Relaxed structures: Al2B2N3P

In Al2B2N3P, every Al atom was replaced by Ga or In. Each began in the structure of Al2B2N3P, and the atoms and the lattice relaxed within its symmetry.

Ga2B2N3P (Cm), held on the lattice of Al2B2N3P, relaxed in PBE (VASP):
{"group": "Cm", "cell": {"a": 11.145, "b": 3.055, "c": 5.225, "beta": 116.69}, "sites": [["B", "2a", 0.4824, 0, 0.1212], ["B", "2a", 0.492, 0.5, 0.6798], ["Ga", "2a", 0.2455, 0.5, 0.0855], ["Ga", "2a", 0.2703, 0, 0.5995], ["N", "2a", 0.0424, 0.5, 0.8851], ["N", "2a", 0.3254, 0, 0.9967], ["N", "2a", 0.3416, 0.5, 0.5082], ["P", "2a", 0.0503, 0, 0.3739]]}
